Relaxed structures: AlTaO4

In AlTaO4, one Ta atom in 8 was replaced by Nb or W. All runs used one cell of 48 atoms, in which the atoms and the lattice relaxed.

AlTaO4 (Pbcn), relaxed in r2SCAN:
{"group": "Pbcn", "cell": {"a": 4.473, "b": 11.287, "c": 4.759}, "sites": [["Al", "4c", 0, 0.4349, 0.75], ["O", "8d", 0.2261, 0.3128, 0.581], ["O", "8d", 0.2329, 0.4426, 0.077], ["Ta", "4c", 0, 0.1681, 0.75]]}

Nb substituting for Ta in AlTaO4 (Pbcn), 1 in 8, relaxed in r2SCAN:
48
Lattice="-4.4732 0 -4.7586 4.4736 0 -4.7589 0 -11.2879 0" pbc="T T T"
Ta 0 -9.392 -8.328
Al 0 -6.38 -8.328
O -1.195 -10.642 -7.504
O -1.011 -7.755 -7.523
O -1.042 -4.997 -7.506
O -1.225 -2.114 -7.524
O 1.222 -9.179 -6.755
O 1.042 -6.292 -6.77
O 1.01 -3.532 -6.752
O 1.196 -0.649 -6.771
Al -2.236 -10.554 -5.948
Al 2.237 -10.546 -5.949
Ta -2.236 -7.543 -5.948
Nb 2.237 -7.53 -5.949
Al -0.006 -4.905 -5.946
Ta 0 -1.895 -5.95
O -1.226 -9.174 -5.144
O 3.252 -9.179 -5.142
O -1.041 -6.291 -5.126
O 3.432 -6.292 -5.127
O -1.013 -3.53 -5.143
O 3.464 -3.532 -5.145
O -1.195 -0.648 -5.125
O 3.278 -0.649 -5.126
O -3.278 -10.642 -4.393
O 1.195 -10.641 -4.392
O -3.462 -7.755 -4.373
O 1.01 -7.76 -4.372
O -3.431 -4.997 -4.391
O 1.042 -4.997 -4.393
O -3.248 -2.114 -4.373
O 1.226 -2.115 -4.374
Ta 0 -9.391 -3.569
Al 0 -6.379 -3.569
Ta -2.237 -3.745 -3.567
Ta 2.237 -3.745 -3.571
Al -2.236 -0.734 -3.568
Al 2.237 -0.734 -3.57
O -1.01 -7.76 -2.766
O -1.226 -2.115 -2.764
O -1.195 -10.641 -2.746
O -1.042 -4.997 -2.745
O 1.226 -9.174 -1.994
O 1.041 -6.291 -2.012
O 1.013 -3.53 -1.995
O 1.195 -0.648 -2.013
Al 0.006 -4.905 -1.192
Ta 0 -1.895 -1.188

Nb substituting for Ta in AlTaO4 (Pbcn), 1 in 8, relaxed in PBEsol:
48
Lattice="-4.4719 0 -4.7631 4.4721 0 -4.7633 0 -11.2909 0" pbc="T T T"
Ta 0 -9.389 -8.336
Al 0 -6.382 -8.336
O -1.193 -10.642 -7.512
O -1.013 -7.762 -7.529
O -1.044 -4.997 -7.514
O -1.222 -2.119 -7.53
O 1.22 -9.175 -6.762
O 1.045 -6.299 -6.775
O 1.012 -3.529 -6.76
O 1.193 -0.651 -6.776
Al -2.236 -10.556 -5.954
Al 2.236 -10.548 -5.954
Ta -2.236 -7.551 -5.954
Nb 2.236 -7.54 -5.954
Al -0.004 -4.907 -5.952
Ta 0 -1.902 -5.955
O -1.223 -9.172 -5.148
O 3.252 -9.175 -5.146
O -1.042 -6.296 -5.132
O 3.428 -6.299 -5.134
O -1.015 -3.526 -5.147
O 3.46 -3.529 -5.149
O -1.192 -0.651 -5.13
O 3.279 -0.651 -5.132
O -3.279 -10.642 -4.396
O 1.193 -10.641 -4.395
O -3.459 -7.762 -4.379
O 1.013 -7.766 -4.379
O -3.428 -4.997 -4.394
O 1.044 -4.995 -4.396
O -3.25 -2.119 -4.378
O 1.223 -2.119 -4.38
Ta 0 -9.387 -3.572
Al 0 -6.381 -3.572
Ta -2.236 -3.741 -3.571
Ta 2.236 -3.741 -3.574
Al -2.236 -0.734 -3.571
Al 2.236 -0.734 -3.574
O -1.013 -7.766 -2.766
O -1.223 -2.119 -2.765
O -1.192 -10.641 -2.749
O -1.044 -4.995 -2.749
O 1.223 -9.172 -1.997
O 1.042 -6.296 -2.013
O 1.015 -3.526 -1.997
O 1.192 -0.651 -2.014
Al 0.005 -4.907 -1.193
Ta 0 -1.902 -1.189

W substituting for Ta in AlTaO4 (Pbcn), 1 in 8, spin-polarized, relaxed in r2SCAN:
48
Lattice="-4.4688 0 -4.7492 4.4701 0 -4.7504 0 -11.2975 0" pbc="T T T"
Ta 0.001 -9.398 -8.312
Al 0.001 -6.394 -8.312
O -1.191 -10.648 -7.49
O -1.012 -7.768 -7.511
O -1.035 -5.007 -7.492
O -1.223 -2.114 -7.508
O 1.194 -0.645 -6.76
O 1.233 -9.176 -6.741
O 1.041 -6.292 -6.728
O 1.014 -3.527 -6.742
Al -2.234 -10.561 -5.937
Al 2.236 -10.565 -5.938
W 2.236 -7.578 -5.938
Ta -2.234 -7.546 -5.937
Al 0.014 -4.912 -5.935
Ta 0.003 -1.899 -5.933
O -1.224 -9.181 -5.135
O 3.238 -9.176 -5.134
O -1.042 -6.299 -5.109
O 3.43 -6.292 -5.147
O -1.008 -3.534 -5.139
O 3.457 -3.527 -5.133
O -1.193 -0.645 -5.116
O 3.277 -0.645 -5.116
O -3.277 -10.648 -4.384
O 1.195 -10.648 -4.382
O -3.456 -7.768 -4.363
O 1.003 -7.768 -4.397
O -3.433 -5.007 -4.382
O 1.043 -4.996 -4.374
O -3.245 -2.114 -4.366
O 1.224 -2.114 -4.362
Ta 0 -9.401 -3.562
Al 0 -6.377 -3.562
Ta -2.239 -3.751 -3.568
Ta 2.24 -3.751 -3.557
Al -2.236 -0.738 -3.564
Al 2.237 -0.738 -3.561
O -1.042 -4.996 -2.75
O -1.223 -2.114 -2.762
O -1.194 -10.648 -2.742
O -1.002 -7.768 -2.728
O 1.225 -9.181 -1.99
O 1.043 -6.299 -2.016
O 1.009 -3.534 -1.986
O 1.194 -0.645 -2.009
Al -0.013 -4.912 -1.19
Ta -0.002 -1.899 -1.192

W substituting for Ta in AlTaO4 (Pbcn), 1 in 8, spin-polarized, relaxed in PBEsol:
48
Lattice="-4.4661 0 -4.7632 4.4658 0 -4.7629 0 -11.2832 0" pbc="T T T"
Ta 0 -9.377 -8.335
Al 0 -6.385 -8.335
O -1.19 -10.634 -7.512
O -1.013 -7.759 -7.53
O -1.035 -5.001 -7.514
O -1.219 -2.116 -7.529
O 1.23 -9.146 -6.759
O 1.048 -6.313 -6.756
O 1.014 -3.528 -6.761
O 1.189 -0.644 -6.777
Al -2.233 -10.549 -5.954
Al 2.233 -10.549 -5.954
W 2.233 -7.573 -5.954
Ta -2.233 -7.545 -5.954
Ta 0.002 -1.902 -5.952
Al 0.006 -4.91 -5.95
O -1.221 -9.165 -5.152
O 3.418 -6.313 -5.151
O -1.013 -3.526 -5.151
O 3.236 -9.146 -5.148
O -1.041 -6.291 -5.129
O 3.452 -3.528 -5.147
O -1.19 -0.65 -5.13
O 3.276 -0.644 -5.131
O -3.276 -10.634 -4.396
O 1.192 -10.627 -4.396
O -3.453 -7.759 -4.378
O 1.011 -7.755 -4.393
O -3.432 -5.001 -4.394
O 1.046 -4.989 -4.391
O -3.247 -2.116 -4.378
O 1.222 -2.117 -4.378
Ta 0 -9.369 -3.572
Al 0 -6.366 -3.572
Ta -2.238 -3.739 -3.578
Ta 2.238 -3.739 -3.566
Al -2.233 -0.732 -3.572
Al 2.233 -0.732 -3.573
O -1.011 -7.755 -2.752
O -1.046 -4.989 -2.753
O -1.222 -2.117 -2.766
O -1.192 -10.627 -2.749
O 1.221 -9.165 -1.992
O 1.041 -6.291 -2.016
O 1.012 -3.526 -1.993
O 1.19 -0.65 -2.014
Al -0.007 -4.91 -1.195
Ta -0.002 -1.902 -1.193
